Relaxed structures: ZrNbMoN3

One point defect at a time was put into ZrNbMoN3: Mo-on-Nb antisite; H interstitial. The perfect cell has 48 atoms. Its lattice was held, and the atoms relaxed.

A neutral Mo-on-Nb antisite in ZrNbMoN3 (P-3m1), 48-atom cell, relaxed in r2SCAN:
{"group": "P3m1", "cell": {"a": 5.999, "c": 16.712}, "sites": [["Mo", "1a", 0, 0, 0.0828], ["Mo", "1a", 0, 0, 0.417], ["Mo", "1b", "1/3", "2/3", 0.5827], ["Mo", "3d", 0.0002, 0.5001, 0.4175], ["Mo", "3d", 0.3334, 0.1667, 0.5829], ["N", "1c", "2/3", "1/3", 0.0005], ["N", "1c", "2/3", "1/3", 0.1625], ["N", "1c", "2/3", "1/3", 0.3443], ["N", "1c", "2/3", "1/3", 0.5002], ["N", "1c", "2/3", "1/3", 0.6564], ["N", "1c", "2/3", "1/3", 0.8366], ["N", "3d", 0.1657, 0.3314, 0.0006], ["N", "3d", 0.1658, 0.3316, 0.1619], ["N", "3d", 0.1665, 0.3329, 0.5001], ["N", "3d", 0.1667, 0.3335, 0.6564], ["N", "3d", 0.1667, 0.3335, 0.8368], ["N", "3d", 0.1668, 0.3336, 0.344], ["Nb", "1b", "1/3", "2/3", 0.9161], ["Nb", "3d", 0.0019, 0.5009, 0.0833], ["Nb", "3d", 0.3333, 0.1667, 0.9164], ["Zr", "1a", 0, 0, 0.7489], ["Zr", "1b", "1/3", "2/3", 0.2516], ["Zr", "3d", 0.3335, 0.1667, 0.2514], ["Zr", "3d", 0.5, 0, 0.7489]]}

A neutral Mo-on-Nb antisite in ZrNbMoN3 (P-3m1), 48-atom cell, relaxed in PBEsol:
{"group": "P3m1", "cell": {"a": 5.975, "c": 16.487}, "sites": [["Mo", "1a", 0, 0, 0.0834], ["Mo", "1a", 0, 0, 0.4167], ["Mo", "1b", "1/3", "2/3", 0.5829], ["Mo", "3d", 0.0002, 0.5001, 0.4171], ["Mo", "3d", 0.3334, 0.1667, 0.583], ["N", "1c", "2/3", "1/3", 0.0004], ["N", "1c", "2/3", "1/3", 0.163], ["N", "1c", "2/3", "1/3", 0.3436], ["N", "1c", "2/3", "1/3", 0.5001], ["N", "1c", "2/3", "1/3", 0.6568], ["N", "1c", "2/3", "1/3", 0.8364], ["N", "3d", 0.1653, 0.3306, 0.0005], ["N", "3d", 0.1655, 0.3309, 0.1624], ["N", "3d", 0.1665, 0.333, 0.5], ["N", "3d", 0.1667, 0.3333, 0.6568], ["N", "3d", 0.1667, 0.3335, 0.8366], ["N", "3d", 0.1668, 0.3336, 0.3434], ["Nb", "1b", "1/3", "2/3", 0.9161], ["Nb", "3d", 0.0011, 0.5006, 0.0834], ["Nb", "3d", 0.3332, 0.1666, 0.9163], ["Zr", "1a", 0, 0, 0.7488], ["Zr", "1b", "1/3", "2/3", 0.2517], ["Zr", "3d", 0, 0.5, 0.7487], ["Zr", "3d", 0.3335, 0.1667, 0.2516]]}

A neutral H interstitial in ZrNbMoN3 (P-3m1), 48-atom cell, relaxed in r2SCAN:
{"group": "P3m1", "cell": {"a": 5.999, "c": 16.712}, "sites": [["H", "1a", 0, 0, 0.2562], ["Mo", "1a", 0, 0, 0.4202], ["Mo", "1b", "1/3", "2/3", 0.5846], ["Mo", "3d", 0.0012, 0.5006, 0.4191], ["Mo", "3d", 0.3335, 0.1668, 0.584], ["N", "1c", "2/3", "1/3", 0.0003], ["N", "1c", "2/3", "1/3", 0.1641], ["N", "1c", "2/3", "1/3", 0.3445], ["N", "1c", "2/3", "1/3", 0.5009], ["N", "1c", "2/3", "1/3", 0.6574], ["N", "1c", "2/3", "1/3", 0.8373], ["N", "3d", 0.1665, 0.3329, 0.6576], ["N", "3d", 0.1665, 0.333, 0.9999], ["N", "3d", 0.1667, 0.3335, 0.8372], ["N", "3d", 0.167, 0.3341, 0.5018], ["N", "3d", 0.1671, 0.3342, 0.3459], ["N", "3d", 0.1672, 0.3344, 0.1632], ["Nb", "1a", 0, 0, 0.0832], ["Nb", "1b", "1/3", "2/3", 0.9167], ["Nb", "3d", 0.0017, 0.5009, 0.0833], ["Nb", "3d", 0.3336, 0.1668, 0.9169], ["Zr", "1a", 0, 0, 0.7498], ["Zr", "1b", "1/3", "2/3", 0.2519], ["Zr", "3d", 0.341, 0.1705, 0.2516], ["Zr", "3d", 0.5001, 0.0002, 0.7497]]}

A neutral H interstitial in ZrNbMoN3 (P-3m1), 48-atom cell, relaxed in PBEsol:
{"group": "P3m1", "cell": {"a": 5.975, "c": 16.487}, "sites": [["H", "1a", 0, 0, 0.2566], ["Mo", "1a", 0, 0, 0.4199], ["Mo", "1b", "1/3", "2/3", 0.5847], ["Mo", "3d", 0.0011, 0.5006, 0.4189], ["Mo", "3d", 0.3336, 0.1668, 0.5841], ["N", "1c", "2/3", "1/3", 0.0003], ["N", "1c", "2/3", "1/3", 0.164], ["N", "1c", "2/3", "1/3", 0.3444], ["N", "1c", "2/3", "1/3", 0.501], ["N", "1c", "2/3", "1/3", 0.6578], ["N", "1c", "2/3", "1/3", 0.837], ["N", "3d", 0.1665, 0.333, 0], ["N", "3d", 0.1665, 0.333, 0.6579], ["N", "3d", 0.1667, 0.3335, 0.8369], ["N", "3d", 0.167, 0.3341, 0.5017], ["N", "3d", 0.167, 0.3341, 0.3452], ["N", "3d", 0.1672, 0.3345, 0.1637], ["Nb", "1a", 0, 0, 0.0833], ["Nb", "1b", "1/3", "2/3", 0.9166], ["Nb", "3d", 0.0016, 0.5008, 0.0834], ["Nb", "3d", 0.3336, 0.1668, 0.9168], ["Zr", "1a", 0, 0, 0.7494], ["Zr", "1b", "1/3", "2/3", 0.2523], ["Zr", "3d", 0.3406, 0.1703, 0.252], ["Zr", "3d", 0.5001, 0.0002, 0.7494]]}
